PdNi5Se8 (F-43m)

The starting structure is a calculated one from the Alexandria database (agm006117632).

We optimised the atoms and lattice with plane-wave r2SCAN in VASP, keeping the symmetry. We then ran the hybrid HSE06 (VASP) on the result. For comparison we relaxed it with PBEsol (VASP) and the machine-learned potential MACE-MPA-0.

Computing times, on virtual CPUs of a shared Intel Xeon server
Method | k-points | One run
r2SCAN (VASP) | 6×6×6 | not given
r2SCAN (GPAW) | 6×6×6 | 4.2 min on 8 CPUs
PBEsol (VASP) | 6×6×6 | not given
mBEEF (VASP) | 6×6×6 | not given
HSE06 (VASP) | 6×6×6 | not given
MACE-MPA-0 | n/a | under 1 s on 1 CPU
PBEsol+DMFT (w2dynamics) | 6×6×6 | not given
One run is the wall time to compute the 14-atom cell from scratch, at fixed geometry with those k-points, plus any analysis of its bands, orbitals and charges, which differs between methods. HSE06 (VASP) takes its exact exchange from every second k-point along each axis. DMFT's k-points and times are for primitive cells, which can have fewer atoms, and one run covers its bands and all the iterations of its loop.

The properties listed below are for a state with no moment on Ni. HSE06 tends to make a metal's bands too wide and its moments too large, so a GGA is often nearer to measurement. The density of states is a broadened average over interpolated bands, and can be 20% or more from the value at the Fermi level itself.

The crystal is cubic (F-43m). Its primitive cell in extended XYZ format, in Å:
14
Lattice="0 5.0204 5.0204 5.0204 0 5.0204 5.0204 5.0204 0" pbc="T T T"
Ni 0 0 0
Ni 6.28 6.28 6.28
Ni 6.28 3.76 3.76
Ni 3.76 3.76 6.28
Ni 3.76 6.28 3.76
Se 3.904 3.904 3.904
Se 3.904 6.137 6.137
Se 6.137 6.137 3.904
Se 6.137 3.904 6.137
Se 8.7 8.7 8.7
Se 8.7 6.361 6.361
Se 6.361 6.361 8.7
Se 6.361 8.7 6.361
Pd 2.51 2.51 2.51

Formation energy (eV/atom): r2SCAN gives −0.357, PBEsol gives −0.335, MACE-MPA-0 gives −0.315
Volume per atom (Å³): r2SCAN gives 18.08, PBEsol gives 17.62, MACE-MPA-0 gives 18.58
Bulk modulus (GPa): MACE-MPA-0 gives 91
Density of states within 0.4 eV of E_F (states/eV per atom): r2SCAN gives 0.58, HSE06 gives 0.38, PBEsol gives 0.60

It has no band gap in r2SCAN, and the states at the Fermi level are mainly Ni d and Se p. It has none in HSE06 either. Dynamical mean-field theory (PBEsol+DMFT in w2dynamics; U = 8.5 eV and J = 0.93 eV on Ni d; U = 5.1 eV and J = 0.7 eV on Pd d; a static U of 3 eV on Se p) describes the paramagnet at 600 K. Such results depend on U and J, and some true Mott insulators stay metals. The paramagnet is a Fermi liquid. It has a mass enhancement of 1.3 and no large unscreened d moment.

At 0 K, MACE-MPA-0 finds no imaginary vibration at the zone centre.